Relaxed structures: PtRhNiAl3

A uniaxial stress strained PtRhNiAl3 along [110]. Positive strain is tensile. The atoms and the rest of the lattice relaxed, so that the only stress is the imposed one.

PtRhNiAl3 (P4mm), relaxed in r2SCAN+rVV10:
{"group": "P4mm", "cell": {"a": 2.932, "c": 9.108}, "sites": [["Al", "1b", 0.5, 0.5, 0.1564], ["Al", "1b", 0.5, 0.5, 0.4908], ["Al", "1b", 0.5, 0.5, 0.8523], ["Ni", "1a", 0, 0, 0.0045], ["Pt", "1a", 0, 0, 0.6694], ["Rh", "1a", 0, 0, 0.3265]]}

PtRhNiAl3 (P4mm), relaxed in HSE06:
{"group": "P4mm", "cell": {"a": 2.925, "c": 9.186}, "sites": [["Al", "1b", 0.5, 0.5, 0.1575], ["Al", "1b", 0.5, 0.5, 0.4895], ["Al", "1b", 0.5, 0.5, 0.8522], ["Ni", "1a", 0, 0, 0.0063], ["Pt", "1a", 0, 0, 0.6669], ["Rh", "1a", 0, 0, 0.3276]]}

PtRhNiAl3 (P4mm), relaxed in HISS+SOC:
{"group": "P4mm", "cell": {"a": 2.912, "c": 9.162}, "sites": [["Al", "1b", 0.5, 0.5, 0.1573], ["Al", "1b", 0.5, 0.5, 0.4893], ["Al", "1b", 0.5, 0.5, 0.8524], ["Ni", "1a", 0, 0, 0.0066], ["Pt", "1a", 0, 0, 0.6662], ["Rh", "1a", 0, 0, 0.3282]]}

PtRhNiAl3 (P4mm), -2.4% uniaxial strain along [110], relaxed in r2SCAN:
{"group": "Cmm2", "cell": {"a": 4.055, "b": 4.132, "c": 9.352}, "sites": [["Al", "2b", 0, 0.5, 0.1569], ["Al", "2b", 0, 0.5, 0.489], ["Al", "2b", 0, 0.5, 0.8537], ["Ni", "2a", 0, 0, 0.0057], ["Pt", "2a", 0, 0, 0.6698], ["Rh", "2a", 0, 0, 0.3249]]}

PtRhNiAl3 (P4mm), -2.4% uniaxial strain along [110], relaxed in PBEsol:
{"group": "Cmm2", "cell": {"a": 4.045, "b": 4.118, "c": 9.366}, "sites": [["Al", "2b", 0, 0.5, 0.1463], ["Al", "2b", 0, 0.5, 0.5111], ["Al", "2b", 0, 0.5, 0.8429], ["Ni", "2a", 0, 0, 0.9944], ["Pt", "2a", 0, 0, 0.3299], ["Rh", "2a", 0, 0, 0.6754]]}

PtRhNiAl3 (P4mm), -2.4% uniaxial strain along [110], relaxed in r2SCAN+rVV10:
{"group": "Cmm2", "cell": {"a": 4.046, "b": 4.122, "c": 9.331}, "sites": [["Al", "2b", 0, 0.5, 0.1568], ["Al", "2b", 0, 0.5, 0.4891], ["Al", "2b", 0, 0.5, 0.8537], ["Ni", "2a", 0, 0, 0.0057], ["Pt", "2a", 0, 0, 0.6698], ["Rh", "2a", 0, 0, 0.3249]]}

PtRhNiAl3 (P4mm), -2.4% uniaxial strain along [110], relaxed in HSE06:
{"group": "Cmm2", "cell": {"a": 4.037, "b": 4.119, "c": 9.392}, "sites": [["Al", "2b", 0, 0.5, 0.1463], ["Al", "2b", 0, 0.5, 0.5121], ["Al", "2b", 0, 0.5, 0.842], ["Ni", "2a", 0, 0, 0.9938], ["Pt", "2a", 0, 0, 0.3315], ["Rh", "2a", 0, 0, 0.6743]]}

PtRhNiAl3 (P4mm), -2.4% uniaxial strain along [110], relaxed in HISS+SOC:
{"group": "Cmm2", "cell": {"a": 4.019, "b": 4.1, "c": 9.368}, "sites": [["Al", "2b", 0, 0.5, 0.1462], ["Al", "2b", 0, 0.5, 0.5124], ["Al", "2b", 0, 0.5, 0.8421], ["Ni", "2a", 0, 0, 0.9934], ["Pt", "2a", 0, 0, 0.3321], ["Rh", "2a", 0, 0, 0.6739]]}

PtRhNiAl3 (P4mm), -1.2% uniaxial strain along [110], relaxed in r2SCAN:
{"group": "Cmm2", "cell": {"a": 4.105, "b": 4.142, "c": 9.243}, "sites": [["Al", "2b", 0, 0.5, 0.1567], ["Al", "2b", 0, 0.5, 0.4898], ["Al", "2b", 0, 0.5, 0.8532], ["Ni", "2a", 0, 0, 0.0052], ["Pt", "2a", 0, 0, 0.6696], ["Rh", "2a", 0, 0, 0.3256]]}

PtRhNiAl3 (P4mm), -1.2% uniaxial strain along [110], relaxed in PBEsol:
{"group": "Cmm2", "cell": {"a": 4.095, "b": 4.128, "c": 9.257}, "sites": [["Al", "2b", 0, 0.5, 0.1569], ["Al", "2b", 0, 0.5, 0.4896], ["Al", "2b", 0, 0.5, 0.8532], ["Ni", "2a", 0, 0, 0.0052], ["Pt", "2a", 0, 0, 0.6698], ["Rh", "2a", 0, 0, 0.3253]]}

PtRhNiAl3 (P4mm), -1.2% uniaxial strain along [110], relaxed in r2SCAN+rVV10:
{"group": "Cmm2", "cell": {"a": 4.096, "b": 4.132, "c": 9.221}, "sites": [["Al", "2b", 0, 0.5, 0.1566], ["Al", "2b", 0, 0.5, 0.4899], ["Al", "2b", 0, 0.5, 0.8531], ["Ni", "2a", 0, 0, 0.0052], ["Pt", "2a", 0, 0, 0.6695], ["Rh", "2a", 0, 0, 0.3257]]}

PtRhNiAl3 (P4mm), -1.2% uniaxial strain along [110], relaxed in HSE06:
{"group": "Cmm2", "cell": {"a": 4.087, "b": 4.128, "c": 9.286}, "sites": [["Al", "2b", 0, 0.5, 0.1577], ["Al", "2b", 0, 0.5, 0.4886], ["Al", "2b", 0, 0.5, 0.8531], ["Ni", "2a", 0, 0, 0.0062], ["Pt", "2a", 0, 0, 0.6678], ["Rh", "2a", 0, 0, 0.3266]]}

PtRhNiAl3 (P4mm), -1.2% uniaxial strain along [110], relaxed in HISS+SOC:
{"group": "Cmm2", "cell": {"a": 4.069, "b": 4.11, "c": 9.258}, "sites": [["Al", "2b", 0, 0.5, 0.1467], ["Al", "2b", 0, 0.5, 0.5116], ["Al", "2b", 0, 0.5, 0.8424], ["Ni", "2a", 0, 0, 0.9935], ["Pt", "2a", 0, 0, 0.3329], ["Rh", "2a", 0, 0, 0.6729]]}

PtRhNiAl3 (P4mm), +1.2% uniaxial strain along [110], relaxed in r2SCAN:
{"group": "Cmm2", "cell": {"a": 4.169, "b": 4.204, "c": 9.024}, "sites": [["Al", "2b", 0, 0.5, 0.1563], ["Al", "2b", 0, 0.5, 0.4918], ["Al", "2b", 0, 0.5, 0.8513], ["Ni", "2a", 0, 0, 0.0034], ["Pt", "2a", 0, 0, 0.67], ["Rh", "2a", 0, 0, 0.3271]]}

PtRhNiAl3 (P4mm), +1.2% uniaxial strain along [110], relaxed in PBEsol:
{"group": "Cmm2", "cell": {"a": 4.158, "b": 4.195, "c": 9.027}, "sites": [["Al", "2b", 0, 0.5, 0.1566], ["Al", "2b", 0, 0.5, 0.4915], ["Al", "2b", 0, 0.5, 0.8514], ["Ni", "2a", 0, 0, 0.0036], ["Pt", "2a", 0, 0, 0.6699], ["Rh", "2a", 0, 0, 0.3269]]}

PtRhNiAl3 (P4mm), +1.2% uniaxial strain along [110], relaxed in r2SCAN+rVV10:
{"group": "Cmm2", "cell": {"a": 4.16, "b": 4.195, "c": 9.0}, "sites": [["Al", "2b", 0, 0.5, 0.1563], ["Al", "2b", 0, 0.5, 0.4919], ["Al", "2b", 0, 0.5, 0.8513], ["Ni", "2a", 0, 0, 0.0033], ["Pt", "2a", 0, 0, 0.67], ["Rh", "2a", 0, 0, 0.3272]]}

PtRhNiAl3 (P4mm), +1.2% uniaxial strain along [110], relaxed in HSE06:
{"group": "Cmm2", "cell": {"a": 4.134, "b": 4.186, "c": 9.123}, "sites": [["Al", "2b", 0, 0.5, 0.1574], ["Al", "2b", 0, 0.5, 0.4901], ["Al", "2b", 0, 0.5, 0.8517], ["Ni", "2a", 0, 0, 0.0057], ["Pt", "2a", 0, 0, 0.6671], ["Rh", "2a", 0, 0, 0.3279]]}

PtRhNiAl3 (P4mm), +1.2% uniaxial strain along [110], relaxed in HISS+SOC:
{"group": "Cmm2", "cell": {"a": 4.113, "b": 4.168, "c": 9.109}, "sites": [["Al", "2b", 0, 0.5, 0.1572], ["Al", "2b", 0, 0.5, 0.4899], ["Al", "2b", 0, 0.5, 0.852], ["Ni", "2a", 0, 0, 0.006], ["Pt", "2a", 0, 0, 0.6665], ["Rh", "2a", 0, 0, 0.3284]]}

PtRhNiAl3 (P4mm), +2.4% uniaxial strain along [110], relaxed in r2SCAN:
{"group": "Cmm2", "cell": {"a": 4.187, "b": 4.254, "c": 8.91}, "sites": [["Al", "2b", 0, 0.5, 0.1498], ["Al", "2b", 0, 0.5, 0.5071], ["Al", "2b", 0, 0.5, 0.8436], ["Ni", "2a", 0, 0, 0.9979], ["Pt", "2a", 0, 0, 0.3292], ["Rh", "2a", 0, 0, 0.6724]]}

PtRhNiAl3 (P4mm), +2.4% uniaxial strain along [110], relaxed in PBEsol:
{"group": "Cmm2", "cell": {"a": 4.178, "b": 4.244, "c": 8.907}, "sites": [["Al", "2b", 0, 0.5, 0.1566], ["Al", "2b", 0, 0.5, 0.4926], ["Al", "2b", 0, 0.5, 0.8503], ["Ni", "2a", 0, 0, 0.0023], ["Pt", "2a", 0, 0, 0.6706], ["Rh", "2a", 0, 0, 0.3275]]}

PtRhNiAl3 (P4mm), +2.4% uniaxial strain along [110], relaxed in r2SCAN+rVV10:
{"group": "Cmm2", "cell": {"a": 4.178, "b": 4.245, "c": 8.885}, "sites": [["Al", "2b", 0, 0.5, 0.1564], ["Al", "2b", 0, 0.5, 0.4929], ["Al", "2b", 0, 0.5, 0.8502], ["Ni", "2a", 0, 0, 0.0021], ["Pt", "2a", 0, 0, 0.6707], ["Rh", "2a", 0, 0, 0.3277]]}

PtRhNiAl3 (P4mm), +2.4% uniaxial strain along [110], relaxed in HSE06:
{"group": "Cmm2", "cell": {"a": 4.143, "b": 4.236, "c": 9.028}, "sites": [["Al", "2b", 0, 0.5, 0.1488], ["Al", "2b", 0, 0.5, 0.509], ["Al", "2b", 0, 0.5, 0.843], ["Ni", "2a", 0, 0, 0.9956], ["Pt", "2a", 0, 0, 0.332], ["Rh", "2a", 0, 0, 0.6717]]}

PtRhNiAl3 (P4mm), +2.4% uniaxial strain along [110], relaxed in HISS+SOC:
{"group": "Cmm2", "cell": {"a": 4.111, "b": 4.217, "c": 9.051}, "sites": [["Al", "2b", 0, 0.5, 0.1571], ["Al", "2b", 0, 0.5, 0.4904], ["Al", "2b", 0, 0.5, 0.8515], ["Ni", "2a", 0, 0, 0.0053], ["Pt", "2a", 0, 0, 0.6666], ["Rh", "2a", 0, 0, 0.329]]}

PtRhNiAl3 (P4mm), +2.4% uniaxial strain along [110], other dimensions held, relaxed in r2SCAN:
{"group": "Cmm2", "cell": {"a": 4.154, "b": 4.254, "c": 9.132}, "sites": [["Al", "2b", 0, 0.5, 0.1488], ["Al", "2b", 0, 0.5, 0.5085], ["Al", "2b", 0, 0.5, 0.8432], ["Ni", "2a", 0, 0, 0.996], ["Pt", "2a", 0, 0, 0.3305], ["Rh", "2a", 0, 0, 0.673]]}

PtRhNiAl3 (P4mm), +2.4% uniaxial strain along [110], other dimensions held, relaxed in PBEsol:
{"group": "Cmm2", "cell": {"a": 4.145, "b": 4.244, "c": 9.132}, "sites": [["Al", "2b", 0, 0.5, 0.157], ["Al", "2b", 0, 0.5, 0.4912], ["Al", "2b", 0, 0.5, 0.8513], ["Ni", "2a", 0, 0, 0.0042], ["Pt", "2a", 0, 0, 0.6694], ["Rh", "2a", 0, 0, 0.3268]]}

PtRhNiAl3 (P4mm), +2.4% uniaxial strain along [110], other dimensions held, relaxed in r2SCAN+rVV10:
{"group": "Cmm2", "cell": {"a": 4.146, "b": 4.245, "c": 9.108}, "sites": [["Al", "2b", 0, 0.5, 0.1568], ["Al", "2b", 0, 0.5, 0.4915], ["Al", "2b", 0, 0.5, 0.8512], ["Ni", "2a", 0, 0, 0.0039], ["Pt", "2a", 0, 0, 0.6695], ["Rh", "2a", 0, 0, 0.3271]]}

PtRhNiAl3 (P4mm), +2.4% uniaxial strain along [110], other dimensions held, relaxed in HSE06:
{"group": "Cmm2", "cell": {"a": 4.136, "b": 4.236, "c": 9.186}, "sites": [["Al", "2b", 0, 0.5, 0.1487], ["Al", "2b", 0, 0.5, 0.5099], ["Al", "2b", 0, 0.5, 0.8422], ["Ni", "2a", 0, 0, 0.9941], ["Pt", "2a", 0, 0, 0.3332], ["Rh", "2a", 0, 0, 0.6719]]}

PtRhNiAl3 (P4mm), +2.4% uniaxial strain along [110], other dimensions held, relaxed in HISS+SOC:
{"group": "Cmm2", "cell": {"a": 4.118, "b": 4.217, "c": 9.162}, "sites": [["Al", "2b", 0, 0.5, 0.1484], ["Al", "2b", 0, 0.5, 0.5101], ["Al", "2b", 0, 0.5, 0.8424], ["Ni", "2a", 0, 0, 0.9939], ["Pt", "2a", 0, 0, 0.3339], ["Rh", "2a", 0, 0, 0.6713]]}
